Crystal record: Sc3SeTe2 (Immm)

This crystal was derived from Sc3SeS2 (Immm) by replacing S by Te.

r2SCAN: meta-GGA DFT (our DFT code), gave the structure
HSE06: hybrid DFT (our DFT code), relaxed for itself
PBEsol: plane-wave DFT (our DFT code), relaxed for itself
HISS+SOC: hybrid DFT (our DFT code), relaxed for itself

Computing times, on virtual CPUs of a shared AMD EPYC server
Method | k-points | One run
r2SCAN (our DFT code) | 10×10×10 | 78 s on 1 CPU
r2SCAN (GPAW) | 10×10×10 | not given
PBEsol (our DFT code) | 10×10×10 | 52 s on 1 CPU
rMS-RPBEl (VASP) | 10×10×10 | not given
r2SCAN (our DFT code, second run) | 10×10×10 | 50 s on 1 CPU
HSE06 (our DFT code) | 8×8×8 | 55 s on 8 CPUs
HISS+SOC (our DFT code) | 8×8×8 | 3.4 min on 16 CPUs
One run is the wall time to compute the 6-atom cell from scratch, at fixed geometry with those k-points, plus any analysis of its bands, orbitals and charges, which differs between methods.

HSE06 tends to make a metal's bands too wide and its moments too large, so a GGA is often nearer to measurement. HISS+SOC tends to make a metal's bands too wide and its moments too large, so a GGA is often nearer to measurement. HISS is a doubly range-separated hybrid on PBE, with exact exchange only at middle range. The density of states is a broadened average over interpolated bands, and can be 20% or more from the value at the Fermi level itself.

The crystal is orthorhombic (Immm). Its primitive cell in POSCAR format:
Sc3SeTe2
1.0
-4.0663 0 0
0 5.6954 0
2.0332 -2.8477 -6.1881
Te Sc Se
2 3 1
Direct
0.326 0.826 0.6519
0.674 0.174 0.3481
0 0 0
0.6374 0.6374 0.2747
0.3626 0.3626 0.7253
0 0.5 0

Property | Method and value
Formation energy (eV/atom) | r2SCAN gives −1.463, HSE06 gives −1.416, PBEsol gives −1.336
Volume per atom (Å³) | r2SCAN gives 23.89, HSE06 gives 23.56, PBEsol gives 22.89, HISS+SOC gives 23.56
Bulk modulus (GPa) | HSE06 gives 71, PBEsol gives 74
Density of states at E_F (states/eV per atom) | r2SCAN gives 0.61, HSE06 gives 0.47, PBEsol gives 0.64, HISS+SOC gives 0.44
Shear modulus (GPa) | HSE06 gives 37, PBEsol gives 35
Debye temperature from elasticity (K) | HSE06 gives 300, PBEsol gives 289
Highest phonon at Γ (cm⁻¹) | r2SCAN gives 266, HSE06 gives 280, PBEsol gives 277

It has no band gap in r2SCAN, and the states at the Fermi level are mainly Sc d. It has none in HSE06 or HISS+SOC either.

At 0 K, r2SCAN finds no imaginary vibration at the zone centre, though the machine-learned potential MACE-MPA-0 finds it unstable, with imaginary vibration in a supercell of 24 atoms (down to 27i cm⁻¹).